Trigonal TiSnTaS6 from first principles

The starting structure is that of SnS2 (P-3m1), with 1/3 of the Sn replaced by Ta and 1/3 of the Sn replaced by Ti in one ordered arrangement.

Method
The geometry is from r2SCAN+D3(BJ) (VASP, 450 eV cutoff) under symmetry constraints.

Computing times, on virtual CPUs of a shared Intel Xeon server
Method | k-points | One run
r2SCAN+D3(BJ) (VASP) | 7×7×7 | not given
r2SCAN+D3(BJ) (GPAW) | 7×7×7 | 6.1 min on 8 CPUs
r2SCAN (VASP) | 7×7×7 | not given
One run is the wall time to compute the 9-atom cell from scratch, at fixed geometry with those k-points, plus any analysis of its bands, orbitals and charges, which differs between methods.

The formation energy's elemental references include the S8 molecule. The density of states is a broadened average over interpolated bands, and can be 20% or more from the value at the Fermi level itself. The k-mesh alone can make changes of about 3% in the density of states, so its trend here is hardly resolved.

Properties
Property | r2SCAN+D3(BJ)
Formation energy (eV/atom) | −1.086
Volume per atom (Å³) | 21.15
Density of states at E_F (states/eV per atom) | 0.20

It has no band gap in r2SCAN+D3(BJ), and the states at the Fermi level are mainly Ti d, Ta d and S p.

Structure
The crystal is trigonal (R3). Its primitive cell in fractional coordinates:
a, b, c = 6.761, 6.761, 6.761 Å; α, β, γ = 54.48°, 54.48°, 54.48°
S 0.0782 0.4321 0.7354
S 0.5638 0.2705 0.9203
S 0.7354 0.0782 0.4321
S 0.2705 0.9203 0.5638
S 0.4321 0.7354 0.0782
S 0.9203 0.5638 0.2705
Ti 0.6626 0.6626 0.6626
Sn 0.9971 0.9971 0.9971
Ta 0.3399 0.3399 0.3399